Relaxed structures: RbCl

Biaxial strain was applied to RbCl in the (110) plane. Positive strain is tensile. The atoms and the rest of the lattice relaxed, so that the only stress is the imposed one.

RbCl (Pm-3m), relaxed in RPBE (ABINIT):
{"group": "Pm-3m", "cell": {"a": 4.17}, "sites": [["Cl", "1b", 0.5, 0.5, 0.5], ["Rb", "1a", 0, 0, 0]]}

RbCl (Pm-3m), relaxed in rSCAN (GPAW):
{"group": "Pm-3m", "cell": {"a": 3.915}, "sites": [["Cl", "1b", 0.5, 0.5, 0.5], ["Rb", "1a", 0, 0, 0]]}

RbCl (Pm-3m), -2.4% biaxial strain in the (110) plane, relaxed in PBEsol (VASP):
{"group": "Cmmm", "cell": {"a": 5.366, "b": 5.596, "c": 3.794}, "sites": [["Cl", "2c", 0, 0.5, 0.5], ["Rb", "2a", 0, 0, 0]]}

RbCl (Pm-3m), -2.4% biaxial strain in the (110) plane, relaxed in RPBE (ABINIT):
{"group": "Cmmm", "cell": {"a": 5.755, "b": 6.023, "c": 4.069}, "sites": [["Cl", "2c", 0, 0.5, 0.5], ["Rb", "2a", 0, 0, 0]]}

RbCl (Pm-3m), -2.4% biaxial strain in the (110) plane, relaxed in rSCAN (GPAW):
{"group": "Cmmm", "cell": {"a": 5.404, "b": 5.632, "c": 3.821}, "sites": [["Cl", "2c", 0, 0.5, 0.5], ["Rb", "2a", 0, 0, 0]]}

RbCl (Pm-3m), -1.2% biaxial strain in the (110) plane, relaxed in PBEsol (VASP):
{"group": "Cmmm", "cell": {"a": 5.432, "b": 5.547, "c": 3.841}, "sites": [["Cl", "2c", 0, 0.5, 0.5], ["Rb", "2a", 0, 0, 0]]}

RbCl (Pm-3m), -1.2% biaxial strain in the (110) plane, relaxed in RPBE (ABINIT):
{"group": "Cmmm", "cell": {"a": 5.826, "b": 5.962, "c": 4.119}, "sites": [["Cl", "2c", 0, 0.5, 0.5], ["Rb", "2a", 0, 0, 0]]}

RbCl (Pm-3m), -1.2% biaxial strain in the (110) plane, relaxed in rSCAN (GPAW):
{"group": "Cmmm", "cell": {"a": 5.47, "b": 5.584, "c": 3.868}, "sites": [["Cl", "2c", 0, 0.5, 0.5], ["Rb", "2a", 0, 0, 0]]}

RbCl (Pm-3m), +1.2% biaxial strain in the (110) plane, relaxed in PBEsol (VASP):
{"group": "Cmmm", "cell": {"a": 5.449, "b": 5.564, "c": 3.934}, "sites": [["Cl", "2c", 0, 0.5, 0.5], ["Rb", "2a", 0, 0, 0]]}

RbCl (Pm-3m), +1.2% biaxial strain in the (110) plane, relaxed in RPBE (ABINIT):
{"group": "Cmmm", "cell": {"a": 5.831, "b": 5.967, "c": 4.22}, "sites": [["Cl", "2c", 0, 0.5, 0.5], ["Rb", "2a", 0, 0, 0]]}

RbCl (Pm-3m), +1.2% biaxial strain in the (110) plane, relaxed in rSCAN (GPAW):
{"group": "Cmmm", "cell": {"a": 5.489, "b": 5.603, "c": 3.962}, "sites": [["Cl", "2c", 0, 0.5, 0.5], ["Rb", "2a", 0, 0, 0]]}

RbCl (Pm-3m), +2.4% biaxial strain in the (110) plane, relaxed in PBEsol (VASP):
{"group": "Cmmm", "cell": {"a": 5.401, "b": 5.63, "c": 3.981}, "sites": [["Cl", "2c", 0, 0.5, 0.5], ["Rb", "2a", 0, 0, 0]]}

RbCl (Pm-3m), +2.4% biaxial strain in the (110) plane, relaxed in RPBE (ABINIT):
{"group": "Cmmm", "cell": {"a": 5.761, "b": 6.038, "c": 4.27}, "sites": [["Cl", "2c", 0, 0.5, 0.5], ["Rb", "2a", 0, 0, 0]]}

RbCl (Pm-3m), +2.4% biaxial strain in the (110) plane, relaxed in rSCAN (GPAW):
{"group": "Cmmm", "cell": {"a": 5.441, "b": 5.67, "c": 4.009}, "sites": [["Cl", "2c", 0, 0.5, 0.5], ["Rb", "2a", 0, 0, 0]]}

RbCl (Pm-3m), +2.4% biaxial strain in the (110) plane, other dimensions held, relaxed in PBEsol (VASP):
{"group": "Cmmm", "cell": {"a": 5.498, "b": 5.63, "c": 3.981}, "sites": [["Cl", "2c", 0, 0.5, 0.5], ["Rb", "2a", 0, 0, 0]]}

RbCl (Pm-3m), +2.4% biaxial strain in the (110) plane, other dimensions held, relaxed in RPBE (ABINIT):
{"group": "Cmmm", "cell": {"a": 5.897, "b": 6.038, "c": 4.27}, "sites": [["Cl", "2c", 0, 0.5, 0.5], ["Rb", "2a", 0, 0, 0]]}

RbCl (Pm-3m), +2.4% biaxial strain in the (110) plane, other dimensions held, relaxed in rSCAN (GPAW):
{"group": "Cmmm", "cell": {"a": 5.537, "b": 5.67, "c": 4.009}, "sites": [["Cl", "2c", 0, 0.5, 0.5], ["Rb", "2a", 0, 0, 0]]}
